Relaxed structures: FeCuO

Films of FeCuO were cut with (100), (110) or (101) faces. Each has the bulk's composition, and bare surfaces. Indices refer to the conventional cell of the ordered crystal (P4/nmm). The in-plane lattice was held at the bulk's, and all atoms relaxed.

The (100) surface of FeCuO (P4/nmm), 11.3 Å film, spin-polarized, not the ground state, relaxed in PBEsol:
24
Lattice="2.7058 0 0 0 8.3978 0 0 0 22.8794" pbc="T T F"
Cu 0 7.094 6.597
O 0 5.215 6.809
Fe 0 3.391 6.994
Cu 1.353 0.496 7.319
O 1.353 2.268 7.881
Fe 1.353 5.213 8.17
Cu 0 7.599 8.93
Fe 0 3.075 9.333
O 0 5.052 9.558
Cu 1.353 0.458 10.514
O 1.353 2.426 10.715
Fe 1.353 6.302 10.663
Fe 0 2.096 12.216
O 0 5.971 12.165
Cu 0 7.94 12.366
O 1.353 3.346 13.322
Fe 1.353 5.323 13.546
Cu 1.353 0.798 13.949
Fe 0 3.185 14.71
O 0 6.13 14.998
Cu 0 7.902 15.561
Fe 1.353 5.007 15.886
O 1.353 3.183 16.07
Cu 1.353 1.304 16.282

The (110) surface of FeCuO (P4/nmm), 8.0 Å film, spin-polarized, not the ground state, relaxed in PBEsol:
24
Lattice="8.3978 0 0 0 3.8266 0 0 0 18.9878" pbc="T T F"
O 2.542 0 6.343
O 5.856 1.913 6.343
Fe 6.014 0 6.608
Fe 2.383 1.913 6.608
Cu 0.722 0 7.023
Cu 7.676 1.913 7.023
O 5.001 0 8.384
O 3.397 1.913 8.384
Fe 2.906 0 8.479
Fe 5.492 1.913 8.479
Cu 7.466 0 8.718
Cu 0.932 1.913 8.718
Cu 0.932 0 10.27
Cu 7.466 1.913 10.27
Fe 5.492 0 10.509
Fe 2.906 1.913 10.509
O 3.397 0 10.604
O 5.001 1.913 10.604
Cu 7.676 0 11.965
Cu 0.722 1.913 11.965
Fe 2.383 0 12.379
Fe 6.014 1.913 12.379
O 5.856 0 12.645
O 2.542 1.913 12.645
